Relaxed structures: ZrTi3Si4

In strained ZrTi3Si4, one Zr atom in 4 was replaced by Na or Sc. All runs used one cell of 32 atoms, in which the atoms and the lattice normal to the strained plane relaxed.

ZrTi3Si4 (Pm), under -2.4% of biaxial strain in the (100) plane (on the ordered crystal's own axes), relaxed in PBE:
{"group": "Pm", "cell": {"a": 5.168, "b": 3.599, "c": 6.514, "beta": 90.61}, "sites": [["Si", "1a", 0.1409, 0, 0.5414], ["Si", "1a", 0.3521, 0, 0.0494], ["Si", "1b", 0.6424, 0.5, 0.9688], ["Si", "1b", 0.8634, 0.5, 0.4421], ["Ti", "1a", 0.8782, 0, 0.1708], ["Ti", "1b", 0.1225, 0.5, 0.8287], ["Ti", "1b", 0.3737, 0.5, 0.3267], ["Zr", "1a", 0.6267, 0, 0.6721]]}

Na substituting for Zr in ZrTi3Si4 (Pm), under -2.4% of biaxial strain in the (100) plane (on the ordered crystal's own axes), 1 in 4, relaxed in PBE:
32
Lattice="0 -6.4456 -5.1668 0 -6.5821 5.2047 -7.1979 -0.0683 5.1858" pbc="T T T"
Si 0 -6.158 -3.34
Zr 0 -8.637 -1.907
Si -1.796 -6.689 -1.839
Si -1.803 -10.139 -0.681
Si -1.791 -3.599 -0.686
Ti 0 -11.897 -0.592
Ti -3.597 -5.393 -0.591
Ti 0 -5.404 -0.598
Ti -1.802 -7.622 0.637
Ti -1.81 -1.124 0.645
Si 0 -9.514 0.735
Ti -5.388 -7.638 0.663
Si -3.605 -3 0.744
Si 0 -2.984 0.742
Si -3.593 -9.514 0.763
Si 0 -6.221 1.838
Si -3.598 -6.221 1.862
Ti -5.408 -4.429 1.942
Ti -1.79 -10.942 1.961
Ti -1.801 -4.407 1.952
Na 0 -8.715 3.238
Zr -3.599 -8.69 3.28
Si -5.402 -6.757 3.346
Si -1.79 -6.766 3.332
Zr -3.599 -2.176 3.261
Si -5.395 -10.207 4.505
Si -5.407 -3.668 4.499
Ti -3.601 -5.461 4.595
Ti -5.396 -7.691 5.823
Si -3.6 -6.29 7.048
Ti -5.397 -4.475 7.138
Si -5.408 -6.834 8.518

Sc substituting for Zr in ZrTi3Si4 (Pm), under -2.4% of biaxial strain in the (100) plane (on the ordered crystal's own axes), 1 in 4, relaxed in PBE:
32
Lattice="0 -6.4586 -5.1635 0 -6.569 5.1685 -7.1979 -0.0552 5.166" pbc="T T T"
Si 0 -6.157 -3.344
Zr 0 -8.632 -1.923
Si -1.799 -6.695 -1.845
Si -1.798 -10.139 -0.698
Si -1.788 -3.613 -0.715
Ti 0 -11.905 -0.626
Ti -3.597 -5.393 -0.626
Ti 0 -5.397 -0.621
Ti -5.395 -7.634 0.639
Ti -1.801 -7.635 0.635
Ti -1.802 -1.12 0.637
Si -3.603 -9.512 0.728
Si 0 -9.505 0.743
Si -3.595 -2.998 0.726
Si 0 -2.99 0.724
Si -3.597 -6.212 1.826
Si 0 -6.222 1.825
Ti -1.8 -10.926 1.933
Ti -5.397 -4.412 1.93
Ti -1.798 -4.408 1.933
Zr -3.601 -8.685 3.239
Sc 0 -8.682 3.24
Zr -3.597 -2.171 3.236
Si -5.399 -6.751 3.321
Si -1.794 -6.762 3.319
Si -5.4 -10.194 4.468
Ti -3.601 -5.448 4.54
Si -5.41 -3.668 4.451
Ti -5.397 -7.69 5.801
Si -3.601 -6.268 6.992
Ti -5.4 -4.463 7.099
Si -5.404 -6.817 8.485
